Relaxed structures: La6ZnIn

Films of La6ZnIn with (100) faces were cut to different thicknesses. Each has the bulk's composition, and bare surfaces. Indices refer to the conventional cell of the ordered crystal (I4/mmm). On the tetragonal axes of the simpler crystal in which Zn and In aren't told apart, (100) is of the type {110}. The in-plane lattice was held at the bulk's, and all atoms relaxed.

La6ZnIn (I4/mmm), relaxed in PBEsol:
{"group": "I4/mmm", "cell": {"a": 5.302, "c": 17.503}, "sites": [["In", "2b", 0, 0, 0.5], ["La", "4e", 0, 0, 0.2538], ["La", "8g", 0, 0.5, 0.1096], ["Zn", "2a", 0, 0, 0]]}

The (100) surface of La6ZnIn (I4/mmm), 5.3 Å film, relaxed in r2SCAN:
16
Lattice="17.5591 0 0 0 5.4762 0 0 0 15.6446" pbc="T T F"
In 0 2.738 6.287
La 1.801 0 6.36
La 7.088 0 6.436
La 10.471 0 6.436
La 15.758 0 6.36
Zn 8.78 2.738 6.617
La 4.37 2.738 6.871
La 13.189 2.738 6.871
La 4.41 0 8.773
La 13.15 0 8.773
Zn 0 0 9.028
La 1.691 2.738 9.208
La 15.868 2.738 9.208
La 6.978 2.738 9.285
La 10.581 2.738 9.285
In 8.78 0 9.358

The (100) surface of La6ZnIn (I4/mmm), 5.3 Å film, relaxed in PBEsol:
16
Lattice="17.5065 0 0 0 5.3023 0 0 0 15.6446" pbc="T T F"
La 1.98 0 6.38
La 6.873 0 6.409
La 10.633 0 6.409
La 15.527 0 6.38
In 0 2.651 6.584
La 4.365 2.651 6.821
La 13.142 2.651 6.821
Zn 8.753 2.651 6.893
Zn 0 0 8.752
La 4.388 0 8.824
La 13.118 0 8.824
In 8.753 0 9.06
La 1.88 2.651 9.236
La 15.627 2.651 9.236
La 6.773 2.651 9.265
La 10.733 2.651 9.265

The (100) surface of La6ZnIn (I4/mmm), 7.9 Å film, relaxed in r2SCAN:
24
Lattice="17.5591 0 0 0 5.4762 0 0 0 18.2892" pbc="T T F"
In 0 2.738 6.285
La 7.035 0 6.37
La 10.524 0 6.37
La 1.823 0 6.537
La 15.736 0 6.537
Zn 8.78 2.738 6.532
La 4.321 2.738 6.828
La 13.238 2.738 6.828
Zn 0 0 9.145
La 4.506 0 9.145
In 8.78 0 9.145
La 13.053 0 9.145
La 1.88 2.738 9.145
La 6.857 2.738 9.145
La 10.702 2.738 9.145
La 15.679 2.738 9.145
La 4.321 2.738 11.461
La 13.238 2.738 11.461
La 1.823 0 11.752
La 15.736 0 11.752
Zn 8.78 2.738 11.757
La 7.035 0 11.919
La 10.524 0 11.919
In 0 2.738 12.004

The (100) surface of La6ZnIn (I4/mmm), 7.9 Å film, relaxed in PBEsol:
24
Lattice="17.5065 0 0 0 5.3023 0 0 0 18.2892" pbc="T T F"
In 0 2.651 6.378
La 6.978 0 6.456
La 10.528 0 6.456
La 1.886 0 6.653
La 15.62 0 6.653
Zn 8.753 2.651 6.657
La 4.333 2.651 6.863
La 13.173 2.651 6.863
Zn 0 0 9.145
La 4.478 0 9.145
In 8.753 0 9.145
La 13.029 0 9.145
La 1.902 2.651 9.145
La 6.802 2.651 9.145
La 10.705 2.651 9.145
La 15.604 2.651 9.145
La 4.333 2.651 11.426
La 13.173 2.651 11.426
La 1.886 0 11.636
La 15.62 0 11.636
Zn 8.753 2.651 11.632
La 6.978 0 11.834
La 10.528 0 11.834
In 0 2.651 11.911

The (100) surface of La6ZnIn (I4/mmm), 10.6 Å film, relaxed in r2SCAN:
32
Lattice="17.5591 0 0 0 5.4762 0 0 0 20.9338" pbc="T T F"
In 0 2.738 6.204
La 7.065 0 6.261
La 10.494 0 6.261
La 1.797 0 6.46
La 15.762 0 6.46
Zn 8.78 2.738 6.512
La 4.397 2.738 6.841
La 13.163 2.738 6.841
In 8.78 0 9.028
Zn 0 0 9.117
La 4.509 0 9.062
La 13.05 0 9.062
La 1.839 2.738 9.118
La 15.72 2.738 9.118
La 6.861 2.738 9.157
La 10.698 2.738 9.157
La 1.919 0 11.777
La 6.941 0 11.816
La 10.618 0 11.816
La 15.64 0 11.777
Zn 8.78 2.738 11.817
In 0 2.738 11.906
La 4.271 2.738 11.872
La 13.289 2.738 11.872
La 4.383 0 14.093
La 13.176 0 14.093
Zn 0 0 14.422
La 6.982 2.738 14.473
La 10.577 2.738 14.473
In 8.78 0 14.729
La 1.715 2.738 14.673
La 15.844 2.738 14.673

The (100) surface of La6ZnIn (I4/mmm), 10.6 Å film, relaxed in PBEsol:
32
Lattice="17.5065 0 0 0 5.3023 0 0 0 20.9338" pbc="T T F"
La 6.968 0 6.413
La 10.539 0 6.413
In 0 2.651 6.395
La 1.883 0 6.523
La 15.624 0 6.523
Zn 8.753 2.651 6.723
La 4.402 2.651 6.966
La 13.104 2.651 6.966
Zn 0 0 9.06
La 4.446 0 9.139
In 8.753 0 9.081
La 13.06 0 9.139
La 1.898 2.651 9.164
La 15.608 2.651 9.164
La 6.822 2.651 9.257
La 10.684 2.651 9.257
La 1.931 0 11.676
La 15.576 0 11.676
La 6.855 0 11.769
La 10.651 0 11.769
La 4.307 2.651 11.795
La 13.2 2.651 11.795
In 0 2.651 11.853
Zn 8.753 2.651 11.874
La 4.351 0 13.967
La 13.156 0 13.967
Zn 0 0 14.211
La 6.87 2.651 14.411
La 10.636 2.651 14.411
In 8.753 0 14.539
La 1.786 2.651 14.521
La 15.721 2.651 14.521

The (100) surface of La6ZnIn (I4/mmm), 13.2 Å film, relaxed in r2SCAN:
40
Lattice="17.5591 0 0 0 5.4762 0 0 0 23.5784" pbc="T T F"
In 0 2.738 6.106
La 7.036 0 6.28
La 10.523 0 6.28
La 1.779 0 6.399
La 15.78 0 6.399
Zn 8.78 2.738 6.474
La 4.346 2.738 6.791
La 13.213 2.738 6.791
In 8.78 0 9.03
La 1.855 2.738 9.038
La 15.704 2.738 9.038
Zn 0 0 9.097
La 4.487 0 9.097
La 13.072 0 9.097
La 6.845 2.738 9.119
La 10.714 2.738 9.119
La 1.899 0 11.789
La 6.893 0 11.789
La 10.666 0 11.789
La 15.66 0 11.789
In 0 2.738 11.789
La 4.207 2.738 11.789
Zn 8.78 2.738 11.789
La 13.352 2.738 11.789
Zn 0 0 14.482
La 4.487 0 14.482
In 8.78 0 14.548
La 13.072 0 14.482
La 1.855 2.738 14.541
La 6.845 2.738 14.46
La 10.714 2.738 14.46
La 15.704 2.738 14.541
La 4.346 2.738 16.787
La 13.213 2.738 16.787
Zn 8.78 2.738 17.105
La 1.779 0 17.179
La 15.78 0 17.179
La 7.036 0 17.299
La 10.523 0 17.299
In 0 2.738 17.472

The (100) surface of La6ZnIn (I4/mmm), 13.2 Å film, relaxed in PBEsol:
40
Lattice="17.5065 0 0 0 5.3023 0 0 0 23.5784" pbc="T T F"
In 0 2.651 6.311
La 6.948 0 6.437
La 10.558 0 6.437
La 1.856 0 6.579
La 15.65 0 6.579
Zn 8.753 2.651 6.689
La 4.363 2.651 6.963
La 13.144 2.651 6.963
In 8.753 0 9.093
La 1.885 2.651 9.135
La 15.622 2.651 9.135
Zn 0 0 9.154
La 4.439 0 9.205
La 13.067 0 9.205
La 6.8 2.651 9.212
La 10.706 2.651 9.212
La 1.927 0 11.789
La 6.852 0 11.789
La 10.654 0 11.789
La 15.579 0 11.789
In 0 2.651 11.789
La 4.246 2.651 11.789
Zn 8.753 2.651 11.789
La 13.26 2.651 11.789
Zn 0 0 14.424
La 4.439 0 14.374
La 13.067 0 14.374
La 1.885 2.651 14.443
La 6.8 2.651 14.367
La 10.706 2.651 14.367
La 15.622 2.651 14.443
In 8.753 0 14.486
La 4.363 2.651 16.615
La 13.144 2.651 16.615
Zn 8.753 2.651 16.89
La 1.856 0 17
La 15.65 0 17
La 6.948 0 17.142
La 10.558 0 17.142
In 0 2.651 17.267
